Relaxed structures: CdSiN2

Hydrostatic pressure was applied to CdSiN2. The atoms and the lattice relaxed at each pressure.

CdSiN2 (I-42d), relaxed in BEEF-vdW (VASP):
{"group": "I-42d", "cell": {"a": 4.862, "c": 8.231}, "sites": [["Cd", "4a", 0, 0, 0], ["N", "8d", 0.1532, 0.75, 0.625], ["Si", "4b", 0, 0, 0.5]]}

CdSiN2 (I-42d), relaxed in r2SCAN+D3(BJ)-ATM (our DFT code):
{"group": "I-42d", "cell": {"a": 4.792, "c": 8.139}, "sites": [["Cd", "4a", 0, 0, 0], ["N", "8d", 0.1575, 0.75, 0.625], ["Si", "4b", 0, 0, 0.5]]}

CdSiN2 (I-42d), relaxed in vdW-DF (SIESTA):
{"group": "I-42d", "cell": {"a": 4.905, "c": 8.329}, "sites": [["Cd", "4a", 0, 0, 0], ["N", "8d", 0.1552, 0.75, 0.625], ["Si", "4b", 0, 0, 0.5]]}

CdSiN2 (I-42d), at 5 GPa, relaxed in r2SCAN (our DFT code):
{"group": "I-42d", "cell": {"a": 4.769, "c": 8.072}, "sites": [["Cd", "4a", 0, 0, 0], ["N", "8d", 0.1584, 0.75, 0.625], ["Si", "4b", 0, 0, 0.5]]}

CdSiN2 (I-42d), at 5 GPa, relaxed in PBEsol (VASP):
{"group": "I-42d", "cell": {"a": 4.746, "c": 8.15}, "sites": [["Cd", "4a", 0, 0, 0], ["N", "8d", 0.1608, 0.75, 0.625], ["Si", "4b", 0, 0, 0.5]]}

CdSiN2 (I-42d), at 5 GPa, relaxed in LDA (our DFT code):
{"group": "I-42d", "cell": {"a": 4.685, "c": 8.119}, "sites": [["Cd", "4a", 0, 0, 0], ["N", "8d", 0.1632, 0.75, 0.625], ["Si", "4b", 0, 0, 0.5]]}

CdSiN2 (I-42d), at 5 GPa, relaxed in BEEF-vdW (VASP):
{"group": "I-42d", "cell": {"a": 4.825, "c": 8.129}, "sites": [["Cd", "4a", 0, 0, 0], ["N", "8d", 0.1547, 0.75, 0.625], ["Si", "4b", 0, 0, 0.5]]}

CdSiN2 (I-42d), at 5 GPa, relaxed in vdW-DF (SIESTA):
{"group": "I-42d", "cell": {"a": 4.868, "c": 8.216}, "sites": [["Cd", "4a", 0, 0, 0], ["N", "8d", 0.1566, 0.75, 0.625], ["Si", "4b", 0, 0, 0.5]]}

CdSiN2 (I-42d), at 10 GPa, relaxed in r2SCAN (our DFT code):
{"group": "I-42d", "cell": {"a": 4.742, "c": 7.982}, "sites": [["Cd", "4a", 0, 0, 0], ["N", "8d", 0.1595, 0.75, 0.625], ["Si", "4b", 0, 0, 0.5]]}

CdSiN2 (I-42d), at 10 GPa, relaxed in PBEsol (VASP):
{"group": "I-42d", "cell": {"a": 4.718, "c": 8.061}, "sites": [["Cd", "4a", 0, 0, 0], ["N", "8d", 0.1618, 0.75, 0.625], ["Si", "4b", 0, 0, 0.5]]}

CdSiN2 (I-42d), at 10 GPa, relaxed in LDA (our DFT code):
{"group": "I-42d", "cell": {"a": 4.659, "c": 8.037}, "sites": [["Cd", "4a", 0, 0, 0], ["N", "8d", 0.1641, 0.75, 0.625], ["Si", "4b", 0, 0, 0.5]]}

CdSiN2 (I-42d), at 10 GPa, relaxed in BEEF-vdW (VASP):
{"group": "I-42d", "cell": {"a": 4.793, "c": 8.032}, "sites": [["Cd", "4a", 0, 0, 0], ["N", "8d", 0.156, 0.75, 0.625], ["Si", "4b", 0, 0, 0.5]]}

CdSiN2 (I-42d), at 10 GPa, relaxed in vdW-DF (SIESTA):
{"group": "I-42d", "cell": {"a": 4.835, "c": 8.117}, "sites": [["Cd", "4a", 0, 0, 0], ["N", "8d", 0.1578, 0.75, 0.625], ["Si", "4b", 0, 0, 0.5]]}

CdSiN2 (I-42d), at 15 GPa, relaxed in r2SCAN (our DFT code):
{"group": "I-42d", "cell": {"a": 4.719, "c": 7.893}, "sites": [["Cd", "4a", 0, 0, 0], ["N", "8d", 0.1605, 0.75, 0.625], ["Si", "4b", 0, 0, 0.5]]}

CdSiN2 (I-42d), at 15 GPa, relaxed in PBEsol (VASP):
{"group": "I-42d", "cell": {"a": 4.694, "c": 7.974}, "sites": [["Cd", "4a", 0, 0, 0], ["N", "8d", 0.1628, 0.75, 0.625], ["Si", "4b", 0, 0, 0.5]]}

CdSiN2 (I-42d), at 15 GPa, relaxed in LDA (our DFT code):
{"group": "I-42d", "cell": {"a": 4.635, "c": 7.958}, "sites": [["Cd", "4a", 0, 0, 0], ["N", "8d", 0.165, 0.75, 0.625], ["Si", "4b", 0, 0, 0.5]]}

CdSiN2 (I-42d), at 15 GPa, relaxed in BEEF-vdW (VASP):
{"group": "I-42d", "cell": {"a": 4.767, "c": 7.936}, "sites": [["Cd", "4a", 0, 0, 0], ["N", "8d", 0.1572, 0.75, 0.625], ["Si", "4b", 0, 0, 0.5]]}

CdSiN2 (I-42d), at 15 GPa, relaxed in vdW-DF (SIESTA):
{"group": "I-42d", "cell": {"a": 4.806, "c": 8.015}, "sites": [["Cd", "4a", 0, 0, 0], ["N", "8d", 0.159, 0.75, 0.625], ["Si", "4b", 0, 0, 0.5]]}

CdSiN2 (I-42d), at 20 GPa, relaxed in r2SCAN (our DFT code):
{"group": "I-42d", "cell": {"a": 4.7, "c": 7.805}, "sites": [["Cd", "4a", 0, 0, 0], ["N", "8d", 0.1615, 0.75, 0.625], ["Si", "4b", 0, 0, 0.5]]}

CdSiN2 (I-42d), at 20 GPa, relaxed in PBEsol (VASP):
{"group": "I-42d", "cell": {"a": 4.674, "c": 7.886}, "sites": [["Cd", "4a", 0, 0, 0], ["N", "8d", 0.1637, 0.75, 0.625], ["Si", "4b", 0, 0, 0.5]]}

CdSiN2 (I-42d), at 20 GPa, relaxed in LDA (our DFT code):
{"group": "I-42d", "cell": {"a": 4.616, "c": 7.879}, "sites": [["Cd", "4a", 0, 0, 0], ["N", "8d", 0.1658, 0.75, 0.625], ["Si", "4b", 0, 0, 0.5]]}

CdSiN2 (I-42d), at 20 GPa, relaxed in BEEF-vdW (VASP):
{"group": "I-42d", "cell": {"a": 4.746, "c": 7.841}, "sites": [["Cd", "4a", 0, 0, 0], ["N", "8d", 0.1582, 0.75, 0.625], ["Si", "4b", 0, 0, 0.5]]}

CdSiN2 (I-42d), at 20 GPa, relaxed in r2SCAN+D3(BJ)-ATM (our DFT code):
{"group": "I-42d", "cell": {"a": 4.695, "c": 7.777}, "sites": [["Cd", "4a", 0, 0, 0], ["N", "8d", 0.1618, 0.75, 0.625], ["Si", "4b", 0, 0, 0.5]]}

CdSiN2 (I-42d), at 20 GPa, relaxed in vdW-DF (SIESTA):
{"group": "I-42d", "cell": {"a": 4.781, "c": 7.927}, "sites": [["Cd", "4a", 0, 0, 0], ["N", "8d", 0.1599, 0.75, 0.625], ["Si", "4b", 0, 0, 0.5]]}
